Relaxed structures: K2UO4

The amount of Nb in K2UO4 was varied, by putting it in place of one U atom in cells of 56 and 28 atoms. In each cell the atoms and the lattice relaxed.

K2UO4 (Cmmm), relaxed in PBEsol:
{"group": "Cmmm", "cell": {"a": 7.867, "b": 10.617, "c": 3.515}, "sites": [["K", "4f", 0.25, 0.25, 0.5], ["O", "4h", 0.1641, 0, 0.5], ["O", "4i", 0, 0.1819, 0], ["U", "2a", 0, 0, 0]]}

Nb substituting for U in K2UO4 (Cmmm), 12.5% Nb, spin-polarized, relaxed in PBEsol:
{"group": "Fmm2", "cell": {"a": 13.885, "b": 21.221, "c": 15.777}, "sites": [["K", "16e", 0.1199, 0.1259, 0.8769], ["K", "16e", 0.1212, 0.1227, 0.1245], ["K", "16e", 0.1262, 0.1247, 0.3737], ["K", "16e", 0.1265, 0.1243, 0.6252], ["Nb", "4a", 0, 0, 0.9909], ["O", "8c", 0, 0.0901, 0.004], ["O", "8c", 0, 0.0906, 0.4993], ["O", "8c", 0, 0.1584, 0.2505], ["O", "8c", 0, 0.1593, 0.7481], ["O", "8d", 0.1129, 0, 0.9139], ["O", "8d", 0.1212, 0, 0.0772], ["O", "8d", 0.1276, 0, 0.5801], ["O", "8d", 0.1285, 0, 0.4172], ["O", "16e", 0.1247, 0.2497, 0.3316], ["O", "16e", 0.1252, 0.2496, 0.1669], ["O", "16e", 0.247, 0.0904, 0.9979], ["O", "16e", 0.2494, 0.1589, 0.7499], ["U", "4a", 0, 0, 0.4993], ["U", "8b", 0.25, 0.25, 0.2494], ["U", "8c", 0, 0.2496, 0.2489], ["U", "8d", 0.2439, 0, 0.9978]]}

Nb substituting for U in K2UO4 (Cmmm), 12.5% Nb, spin-polarized, relaxed in r2SCAN:
{"group": "Fmm2", "cell": {"a": 13.949, "b": 21.326, "c": 15.917}, "sites": [["K", "16e", 0.1202, 0.1258, 0.8761], ["K", "16e", 0.1211, 0.1233, 0.1245], ["K", "16e", 0.1262, 0.1249, 0.374], ["K", "16e", 0.1264, 0.1246, 0.6248], ["Nb", "4a", 0, 0, 0.9925], ["O", "8c", 0, 0.0899, 0.4993], ["O", "8c", 0, 0.0903, 0.0027], ["O", "8c", 0, 0.1592, 0.2505], ["O", "8c", 0, 0.1599, 0.748], ["O", "8d", 0.112, 0, 0.915], ["O", "8d", 0.1189, 0, 0.0774], ["O", "8d", 0.1277, 0, 0.5804], ["O", "8d", 0.1288, 0, 0.4173], ["O", "16e", 0.1247, 0.2498, 0.3317], ["O", "16e", 0.1251, 0.2496, 0.1667], ["O", "16e", 0.2465, 0.0896, 0.9983], ["O", "16e", 0.2495, 0.1596, 0.7497], ["U", "4a", 0, 0, 0.4994], ["U", "8b", 0.25, 0.25, 0.2493], ["U", "8c", 0, 0.2497, 0.2489], ["U", "8d", 0.2438, 0, 0.9982]]}

Nb substituting for U in K2UO4 (Cmmm), 25% Nb, spin-polarized, relaxed in PBEsol:
{"group": "Immm", "cell": {"a": 7.922, "b": 10.602, "c": 13.664}, "sites": [["K", "16o", 0.2467, 0.2494, 0.1218], ["Nb", "2a", 0, 0, 0], ["O", "4g", 0, 0.1821, 0], ["O", "4h", 0, 0.1815, 0.5], ["O", "8l", 0, 0.181, 0.2475], ["O", "8m", 0.1631, 0, 0.1163], ["O", "8m", 0.1634, 0, 0.3719], ["U", "2c", 0, 0, 0.5], ["U", "4i", 0, 0, 0.2436]]}

Nb substituting for U in K2UO4 (Cmmm), 25% Nb, spin-polarized, relaxed in r2SCAN:
{"group": "Immm", "cell": {"a": 7.995, "b": 10.655, "c": 13.736}, "sites": [["K", "16o", 0.2474, 0.2497, 0.1219], ["Nb", "2a", 0, 0, 0], ["O", "4g", 0, 0.1822, 0], ["O", "4h", 0, 0.1802, 0.5], ["O", "8l", 0, 0.1796, 0.2472], ["O", "8m", 0.1623, 0, 0.1149], ["O", "8m", 0.1635, 0, 0.3717], ["U", "2c", 0, 0, 0.5], ["U", "4i", 0, 0, 0.2437]]}

Nb substituting for U in K2UO4 (Cmmm), 25% Nb, spin-polarized, relaxed in HSE06:
{"group": "Immm", "cell": {"a": 8.105, "b": 10.601, "c": 13.699}, "sites": [["K", "16o", 0.2469, 0.2502, 0.1217], ["Nb", "2a", 0, 0, 0], ["O", "4g", 0, 0.1836, 0], ["O", "4h", 0, 0.1783, 0.5], ["O", "8l", 0, 0.1775, 0.2467], ["O", "8m", 0.1592, 0, 0.1134], ["O", "8m", 0.1612, 0, 0.3717], ["U", "2c", 0, 0, 0.5], ["U", "4i", 0, 0, 0.2441]]}
